Relaxed structures: In3NPSb

One point defect at a time was put into In3NPSb: P-on-N antisite (site 2 of 2); In vacancy (site 5 of 6); Sb vacancy (site 1 of 2). The perfect cell has 36 atoms. Its lattice was held, and the atoms relaxed.

In3NPSb (Cm), relaxed in r2SCAN:
{"group": "Cm", "cell": {"a": 13.591, "b": 4.049, "c": 11.711, "beta": 114.34}, "sites": [["In", "2a", 0.0118, 0, 0.0545], ["In", "2a", 0.0187, 0, 0.4687], ["In", "2a", 0.1571, 0.5, 0.3267], ["In", "2a", 0.1573, 0.5, 0.8573], ["In", "2a", 0.2928, 0, 0.6106], ["In", "2a", 0.3557, 0, 0.1697], ["N", "2a", 0.0091, 0.5, 0.1483], ["N", "2a", 0.1588, 0, 0.4235], ["P", "2a", 0.1693, 0, 0.9885], ["P", "2a", 0.3352, 0.5, 0.2878], ["Sb", "2a", 0.3353, 0.5, 0.7977], ["Sb", "2a", 0.4989, 0, 0.6169]]}

In3NPSb (Cm), relaxed in PBEsol:
{"group": "Cm", "cell": {"a": 13.508, "b": 4.013, "c": 11.704, "beta": 114.3}, "sites": [["In", "2a", 0.0121, 0, 0.0552], ["In", "2a", 0.0178, 0, 0.4681], ["In", "2a", 0.1561, 0.5, 0.3263], ["In", "2a", 0.1596, 0.5, 0.8582], ["In", "2a", 0.2907, 0, 0.6081], ["In", "2a", 0.3561, 0, 0.1703], ["N", "2a", 0.0089, 0.5, 0.1475], ["N", "2a", 0.1576, 0, 0.4221], ["P", "2a", 0.1701, 0, 0.9893], ["P", "2a", 0.3342, 0.5, 0.2884], ["Sb", "2a", 0.3377, 0.5, 0.797], ["Sb", "2a", 0.4989, 0, 0.6194]]}

In3NPSb (Cm), relaxed in r2SCAN+D3(BJ):
{"group": "Cm", "cell": {"a": 13.534, "b": 4.029, "c": 11.655, "beta": 114.31}, "sites": [["In", "2a", 0.0115, 0, 0.0544], ["In", "2a", 0.0188, 0, 0.4685], ["In", "2a", 0.1573, 0.5, 0.8573], ["In", "2a", 0.1574, 0.5, 0.3266], ["In", "2a", 0.2927, 0, 0.6107], ["In", "2a", 0.3556, 0, 0.1696], ["N", "2a", 0.0091, 0.5, 0.1481], ["N", "2a", 0.159, 0, 0.4231], ["P", "2a", 0.1692, 0, 0.9888], ["P", "2a", 0.335, 0.5, 0.288], ["Sb", "2a", 0.3357, 0.5, 0.7979], ["Sb", "2a", 0.4988, 0, 0.6171]]}

A neutral P-on-N antisite (site 2 of 2) in In3NPSb (Cm), 36-atom cell, relaxed in r2SCAN:
36
Lattice="6.7955 -6.074 0.0365 -6.7955 -6.074 -0.0365 4.8842 0 -10.6436" pbc="T T T"
P 2.46 -8.155 -10.493
P 2.46 -3.993 -10.493
P 9.424 -6.074 -10.431
In 2.082 -6.074 -9.157
In 1.978 -10.159 -9.086
In 1.978 -1.989 -9.086
Sb -0.618 -6.074 -8.525
Sb 6.089 -8.069 -8.427
Sb 6.089 -4.079 -8.427
Sb 3.028 -10.13 -6.555
In -0.992 -8.11 -6.58
Sb 2.986 -6.074 -6.573
In -0.992 -4.038 -6.58
Sb 3.028 -2.017 -6.555
In 5.727 -6.074 -6.437
In 2.031 -8.097 -5.005
In 8.801 -6.074 -4.977
In 2.031 -4.051 -5.005
N -0.096 -8.112 -4.589
N -0.096 -4.036 -4.589
N 6.691 -6.074 -4.482
In -0.649 -6.074 -3.687
In -0.511 -10.105 -3.526
In -0.511 -2.042 -3.526
P 3.709 -8.135 -3.111
P -3.192 -6.074 -3.114
P 3.709 -4.013 -3.111
In 2.817 -10.11 -1.814
In 3.098 -6.074 -1.829
In 2.817 -2.038 -1.814
N 0.622 -10.194 -1.594
N 0.622 -1.954 -1.594
P 0.609 -6.074 -1.474
In 6.966 -6.074 -0.525
In 0.03 -8.4 -0.416
In 0.03 -3.748 -0.416

A neutral P-on-N antisite (site 2 of 2) in In3NPSb (Cm), 36-atom cell, relaxed in PBEsol:
36
Lattice="6.7541 -6.0189 0.0304 -6.7541 -6.0189 -0.0304 4.8641 0 -10.6452" pbc="T T T"
P 2.444 -8.087 -10.502
P 2.444 -3.951 -10.502
P 9.373 -6.019 -10.439
In 2.064 -6.019 -9.173
In 1.945 -10.071 -9.091
In 1.945 -1.967 -9.091
Sb -0.629 -6.019 -8.518
Sb 6.021 -7.98 -8.426
Sb 6.021 -4.058 -8.426
Sb 3.031 -10.04 -6.581
In -0.96 -8.038 -6.56
Sb 2.978 -6.019 -6.599
In -0.96 -4 -6.56
Sb 3.031 -1.998 -6.581
In 5.705 -6.019 -6.401
In 2.032 -8.026 -5.003
In 8.763 -6.019 -4.979
In 2.032 -4.011 -5.003
N -0.084 -8.04 -4.575
N -0.084 -3.998 -4.575
N 6.666 -6.019 -4.464
In -0.626 -6.019 -3.682
In -0.493 -10.013 -3.52
In -0.493 -2.024 -3.52
P 3.7 -8.06 -3.122
P -3.151 -6.019 -3.118
P 3.7 -3.978 -3.122
In 2.799 -10.018 -1.826
In 3.075 -6.019 -1.831
In 2.799 -2.019 -1.826
N 0.62 -10.104 -1.591
N 0.62 -1.934 -1.591
P 0.599 -6.019 -1.458
In 6.926 -6.019 -0.534
In 0.026 -8.331 -0.419
In 0.026 -3.707 -0.419

A neutral P-on-N antisite (site 2 of 2) in In3NPSb (Cm), 36-atom cell, relaxed in r2SCAN+D3(BJ):
36
Lattice="6.7667 -6.0429 0.0389 -6.7667 -6.0429 -0.0389 4.8595 0 -10.5935" pbc="T T T"
P 2.446 -8.115 -10.447
P 9.384 -6.043 -10.383
P 2.446 -3.971 -10.447
In 2.072 -6.043 -9.118
In 1.963 -10.109 -9.044
In 1.963 -1.977 -9.044
Sb -0.621 -6.043 -8.491
Sb 6.054 -8.025 -8.387
Sb 6.054 -4.061 -8.387
In -0.987 -8.067 -6.551
In -0.987 -4.019 -6.551
Sb 3.015 -10.079 -6.527
Sb 2.969 -6.043 -6.545
Sb 3.015 -2.007 -6.527
In 5.699 -6.043 -6.401
In 2.019 -8.056 -4.979
In 2.019 -4.03 -4.979
In 8.761 -6.043 -4.949
N -0.101 -8.071 -4.564
N -0.101 -4.015 -4.564
N 6.658 -6.043 -4.451
In -0.649 -6.043 -3.669
In -0.511 -10.053 -3.51
In -0.511 -2.033 -3.51
P 3.696 -8.093 -3.099
P -3.175 -6.043 -3.102
P 3.696 -3.993 -3.099
In 2.805 -10.057 -1.805
In 3.083 -6.043 -1.819
In 2.805 -2.028 -1.805
N 0.619 -10.142 -1.587
N 0.619 -1.944 -1.587
P 0.604 -6.043 -1.462
In 6.941 -6.043 -0.52
In 0.032 -8.358 -0.413
In 0.032 -3.728 -0.413

A neutral In vacancy (site 5 of 6) in In3NPSb (Cm), 36-atom cell, relaxed in r2SCAN (doubtful: the result may have an error that comes from the set-up or the analysis):
35
Lattice="6.7955 -6.074 0.0365 -6.7955 -6.074 -0.0365 4.8842 0 -10.6436" pbc="T T T"
P 9.322 -6.074 -10.583
P 2.535 -8.13 -10.503
P 2.535 -4.018 -10.503
In 2.033 -10.178 -9.153
In 2.033 -1.97 -9.153
In 2.173 -6.074 -9.135
Sb 6.09 -8.067 -8.553
Sb -0.532 -6.074 -8.562
Sb 6.09 -4.081 -8.553
Sb 3.127 -10.62 -6.614
In -0.925 -8.162 -6.553
In -0.925 -3.986 -6.553
Sb 3.127 -1.528 -6.614
Sb 2.977 -6.074 -6.496
In 5.783 -6.074 -6.458
In 2.054 -8.276 -4.988
In 2.054 -3.872 -4.988
N 0.035 -8.642 -4.782
N 0.035 -3.506 -4.782
In 8.662 -6.074 -4.485
N 6.557 -6.074 -4.427
In -0.628 -10.157 -3.461
In -0.628 -1.991 -3.461
P 3.6 -8.166 -3.029
P -3.056 -6.074 -3.001
P 3.6 -3.982 -3.029
In 2.746 -6.074 -1.862
In 2.735 -10.187 -1.74
In 2.735 -1.961 -1.74
N 0.545 -10.111 -1.558
N 0.545 -2.037 -1.558
N 0.722 -6.074 -1.338
In 0.065 -8.009 -0.694
In 0.065 -4.139 -0.694
In 6.894 -6.074 -0.519

A neutral In vacancy (site 5 of 6) in In3NPSb (Cm), 36-atom cell, relaxed in PBEsol (doubtful: the result may have an error that comes from the set-up or the analysis):
35
Lattice="6.7541 -6.0189 0.0304 -6.7541 -6.0189 -0.0304 4.8641 0 -10.6452" pbc="T T T"
P 9.26 -6.019 -10.595
P 2.518 -8.056 -10.51
P 2.518 -3.982 -10.51
In 2.007 -10.085 -9.153
In 2.007 -1.953 -9.153
In 2.168 -6.019 -9.131
Sb 6.028 -7.973 -8.559
Sb 6.028 -4.065 -8.559
Sb -0.536 -6.019 -8.546
Sb 3.114 -10.508 -6.63
Sb 3.114 -1.529 -6.63
In -0.906 -8.103 -6.538
Sb 2.966 -6.019 -6.501
In -0.906 -3.935 -6.538
In 5.762 -6.019 -6.434
In 2.066 -8.225 -5.002
In 2.066 -3.812 -5.002
N 0.042 -8.537 -4.756
N 0.042 -3.5 -4.756
In 8.642 -6.019 -4.496
N 6.539 -6.019 -4.417
In -0.614 -10.064 -3.452
In -0.614 -1.974 -3.452
P 3.59 -8.094 -3.032
P -2.977 -6.019 -3.016
P 3.59 -3.943 -3.032
In 2.721 -6.019 -1.878
In 2.72 -10.108 -1.755
In 2.72 -1.929 -1.755
N 0.543 -10.022 -1.55
N 0.543 -2.016 -1.55
N 0.701 -6.019 -1.352
In 0.059 -7.945 -0.697
In 0.059 -4.093 -0.697
In 6.848 -6.019 -0.514

A neutral In vacancy (site 5 of 6) in In3NPSb (Cm), 36-atom cell, relaxed in r2SCAN+D3(BJ) (doubtful: the result may have an error that comes from the set-up or the analysis):
35
Lattice="6.7667 -6.0429 0.0389 -6.7667 -6.0429 -0.0389 4.8595 0 -10.5935" pbc="T T T"
P 2.525 -8.09 -10.455
P 9.274 -6.043 -10.535
P 2.525 -3.996 -10.455
In 2.011 -10.125 -9.11
In 2.166 -6.043 -9.09
In 2.011 -1.961 -9.11
Sb 6.047 -8.034 -8.514
Sb -0.535 -6.043 -8.523
Sb 6.047 -4.051 -8.514
Sb 3.102 -10.559 -6.583
Sb 3.102 -1.526 -6.583
In -0.93 -8.113 -6.514
Sb 2.97 -6.043 -6.464
In -0.93 -3.973 -6.514
In 5.767 -6.043 -6.43
In 2.043 -8.235 -4.969
In 2.043 -3.851 -4.969
N 0.025 -8.575 -4.741
N 0.025 -3.511 -4.741
N 6.533 -6.043 -4.401
In 8.633 -6.043 -4.449
In -0.63 -10.105 -3.442
In -0.63 -1.981 -3.442
P 3.586 -8.127 -3.017
P -3.005 -6.043 -3.002
P 3.586 -3.959 -3.017
In 2.732 -6.043 -1.862
In 2.733 -10.144 -1.732
In 2.733 -1.942 -1.732
N 0.548 -10.066 -1.549
N 0.548 -2.02 -1.549
N 0.708 -6.043 -1.351
In 0.067 -7.974 -0.7
In 0.067 -4.112 -0.7
In 6.864 -6.043 -0.508

A neutral Sb vacancy (site 1 of 2) in In3NPSb (Cm), 36-atom cell, relaxed in r2SCAN:
35
Lattice="6.7955 -6.074 0.0365 -6.7955 -6.074 -0.0365 4.8842 0 -10.6436" pbc="T T T"
P 2.56 -8.153 -10.608
P 2.56 -3.995 -10.608
P 9.451 -6.074 -10.482
In 1.921 -6.074 -9.402
In 2.057 -10.143 -9.129
In 2.057 -2.005 -9.129
Sb 6.118 -7.619 -8.53
Sb 6.118 -4.529 -8.53
Sb -0.623 -6.074 -8.338
Sb 2.916 -9.827 -6.518
In -1.057 -8.302 -6.456
In -1.057 -3.846 -6.456
Sb 2.916 -2.32 -6.518
In 5.066 -6.074 -5.811
In 2.008 -7.54 -5.095
In 8.785 -6.074 -5.108
In 2.008 -4.608 -5.095
N -0.083 -8.117 -4.507
N -0.083 -4.031 -4.507
N 6.765 -6.074 -4.326
In -0.564 -6.074 -3.499
In -0.438 -10.101 -3.425
In -0.438 -2.047 -3.425
P 3.702 -8.052 -3.158
P -3.166 -6.074 -3.202
P 3.702 -4.096 -3.158
In 2.84 -10.088 -1.931
In 2.84 -2.06 -1.931
In 2.887 -6.074 -1.794
N 0.657 -6.074 -1.629
N 0.685 -10.097 -1.522
N 0.685 -2.051 -1.522
In 0.198 -8.058 -0.577
In 0.198 -4.09 -0.577
In 7.029 -6.074 -0.518

A neutral Sb vacancy (site 1 of 2) in In3NPSb (Cm), 36-atom cell, relaxed in PBEsol:
35
Lattice="6.7541 -6.0189 0.0304 -6.7541 -6.0189 -0.0304 4.8641 0 -10.6452" pbc="T T T"
P 2.551 -8.079 -10.611
P 2.551 -3.959 -10.611
P 9.391 -6.019 -10.495
In 1.91 -6.019 -9.376
In 2.039 -10.049 -9.132
In 2.039 -1.989 -9.132
Sb 6.068 -7.543 -8.515
Sb 6.068 -4.495 -8.515
Sb -0.638 -6.019 -8.33
Sb 2.908 -9.737 -6.533
Sb 2.908 -2.301 -6.533
In -1.034 -8.234 -6.442
In -1.034 -3.803 -6.442
In 5.013 -6.019 -5.808
In 2.01 -7.472 -5.105
In 8.731 -6.019 -5.127
In 2.01 -4.566 -5.105
N -0.066 -8.042 -4.5
N -0.066 -3.996 -4.5
N 6.725 -6.019 -4.333
In -0.549 -6.019 -3.496
In -0.424 -10.012 -3.419
In -0.424 -2.025 -3.419
P 3.695 -7.985 -3.178
P -3.14 -6.019 -3.216
P 3.695 -4.053 -3.178
In 2.827 -10.001 -1.936
In 2.827 -2.036 -1.936
In 2.875 -6.019 -1.813
N 0.658 -6.019 -1.626
N 0.684 -10.007 -1.514
N 0.684 -2.031 -1.514
In 0.201 -7.984 -0.57
In 0.201 -4.054 -0.57
In 6.987 -6.019 -0.516

A neutral Sb vacancy (site 1 of 2) in In3NPSb (Cm), 36-atom cell, relaxed in r2SCAN+D3(BJ):
35
Lattice="6.7667 -6.0429 0.0389 -6.7667 -6.0429 -0.0389 4.8595 0 -10.5935" pbc="T T T"
P 2.546 -8.107 -10.558
P 2.546 -3.979 -10.558
P 9.408 -6.043 -10.433
In 1.923 -6.043 -9.332
In 2.042 -10.09 -9.088
In 2.042 -1.996 -9.088
Sb 6.082 -7.586 -8.479
Sb 6.082 -4.499 -8.479
Sb -0.627 -6.043 -8.299
Sb 2.904 -9.777 -6.491
Sb 2.904 -2.309 -6.491
In -1.051 -8.266 -6.431
In -1.051 -3.82 -6.431
In 5.027 -6.043 -5.788
In 1.999 -7.498 -5.081
In 8.741 -6.043 -5.092
In 1.999 -4.587 -5.081
N -0.084 -8.077 -4.485
N -0.084 -4.009 -4.485
N 6.729 -6.043 -4.308
In -0.563 -6.043 -3.484
In -0.439 -10.051 -3.409
In -0.439 -2.035 -3.409
P -3.153 -6.043 -3.199
P 3.687 -8.012 -3.15
P 3.687 -4.074 -3.15
In 2.829 -10.039 -1.922
In 2.829 -2.047 -1.922
In 2.875 -6.043 -1.786
N 0.654 -6.043 -1.617
N 0.682 -10.048 -1.51
N 0.682 -2.038 -1.51
In 0.199 -8.02 -0.57
In 0.199 -4.066 -0.57
In 7.005 -6.043 -0.505
